Tetragonal BaLaO2Cl from first principles

The starting structure is a calculated one from the Alexandria database (agm004988390).

r2SCAN: meta-GGA DFT (VASP), gave the structure
HSE06: hybrid DFT (VASP), at the r2SCAN geometry
PBEsol: plane-wave DFT (VASP), relaxed for itself

Computing times, on virtual CPUs of a shared Intel Xeon server
Method | k-points | One run
r2SCAN (VASP) | 6×6×4 | 2.1 min on 1 CPU
PBEsol (VASP) | 6×6×4 | 59 s on 1 CPU
r2SCAN+rVV10 (VASP) | 6×6×4 | 3.2 min on 1 CPU
HSE06 (VASP) | 3×3×2 | 1.7 min on 1 CPU
DD-r2SCANH (VASP) | 3×3×2 | 2.4 min on 1 CPU
HSE06+BSE (VASP) | 6×6×4 | 10 min on 16 CPUs
One run is the wall time to compute the 5-atom cell from scratch, at fixed geometry with those k-points, plus any analysis of its bands, orbitals and charges, which differs between methods. One run of DD-r2SCANH (VASP) leaves out the run for its permittivity. The time of a method with +BSE in its name includes its semilocal bands and screening, but not the run whose gap it borrows.

For the thermal conductivity, force constants were fitted to randomly displaced supercells, with k-meshes of their own, for the phonons' Boltzmann equation with three-phonon, four-phonon and isotope scattering. The crystal is perfect, ordered and at its 0 K volume, and conduction and scattering by electrons are left out. With r2SCAN or PBEsol, half of about 90 measured crystals came within a fifth and nine in ten within a factor of 2, not counting the softest and most anharmonic, for which no value is given. Where no program gave Born charges under r2SCAN, PBEsol's were used, which in eleven tests changed a value by up to 4%. A learned potential lacks long-range dipole forces, and is typically 10 to 25% from DFT.

Band gap (eV): r2SCAN gives 3.66, HSE06 gives 4.61, PBEsol gives 3.36
Formation energy (eV/atom): r2SCAN gives −3.298, PBEsol gives −3.065
Volume per atom (Å³): r2SCAN gives 25.69, PBEsol gives 24.86
Mean lattice thermal conductivity at 300 K (W/(m K)): r2SCAN gives 5.62, PBEsol gives 5.12

In r2SCAN the gap is indirect; the valence edge is mainly O p. The hybrid DD-r2SCANH in the program VASP disagrees on the band gap, giving 5.77 eV.

At 0 K, r2SCAN finds no imaginary vibration at the zone centre.

{"space_group": "P4mm (No. 99)", "abc_angstrom": [4.36, 4.36, 6.758], "angles": [90, 90, 90], "sites": [["O", "2c", 0, 0.5, 0.2118], ["Cl", "1b", 0.5, 0.5, 0.7723], ["Ba", "1a", 0, 0, 0.9986], ["La", "1b", 0.5, 0.5, 0.3315]]}